Computed properties of AgPd5Cd2 (I4/mmm)

AgPd5Cd2 was built from Ag3In (Pm-3m) by replacing In by Cd, then replacing 83.3% of the Ag by Pd in an ordered pattern.

r2SCAN: meta-GGA DFT (VASP), gave the structure
PBEsol: plane-wave DFT (VASP), relaxed for itself
RPA@r2SCAN: random-phase approximation (VASP), at the r2SCAN geometry
SevenNet-l3i5: machine-learned potential, relaxed for itself

Computing times, on virtual CPUs of a shared Intel Xeon server
Method | k-points | One run
r2SCAN (VASP) | 8×8×8 | 3.2 min on 2 CPUs
PBEsol (VASP) | 8×8×8 | 3.8 min on 1 CPU
OFR2 (VASP) | 8×8×8 | 3 min on 2 CPUs
RPA@r2SCAN (VASP) | n/a | 4 h on 16 CPUs
SevenNet-l3i5 | n/a | under 1 s on 1 CPU
One run is the wall time to compute the 8-atom cell from scratch, at fixed geometry with those k-points, plus any analysis of its bands, orbitals and charges, which differs between methods. The RPA's time for a cell covers about twenty starts of its program, on the primitive cell and several k-meshes, which count as one run.

The RPA's numerical error is about 5 meV per atom in a crystal with a clear gap and 15 in one without, or at times three times that, so it doesn't resolve smaller differences. The density of states is a broadened average over interpolated bands, and can be 20% or more from the value at the Fermi level itself.

Property | Method and value
Formation energy (eV/atom) | r2SCAN gives −0.271, PBEsol gives −0.234, RPA@r2SCAN gives −0.287, SevenNet-l3i5 gives −0.266
Volume per atom (Å³) | r2SCAN gives 16.27, PBEsol gives 15.77, SevenNet-l3i5 gives 16.74
Bulk modulus (GPa) | SevenNet-l3i5 gives 128
Density of states within 0.4 eV of E_F (states/eV per atom) | r2SCAN gives 0.58, PBEsol gives 0.63

It has no band gap in r2SCAN, and the states at the Fermi level are mainly Pd d.

At 0 K, SevenNet-l3i5 finds no imaginary vibration in a supercell of 64 atoms.

data_AgPd5Cd2
_symmetry_space_group_name_H-M 'I4/mmm'
_symmetry_Int_Tables_number 139
_cell_length_a 5.887
_cell_length_b 5.887
_cell_length_c 7.51
_cell_angle_alpha 90
_cell_angle_beta 90
_cell_angle_gamma 90
loop_
_atom_site_label
_atom_site_fract_x
_atom_site_fract_y
_atom_site_fract_z
Pd1 0.25 0.25 0.25
Pd2 0 0 0
Ag1 0 0 0.5
Cd1 0 0.5 0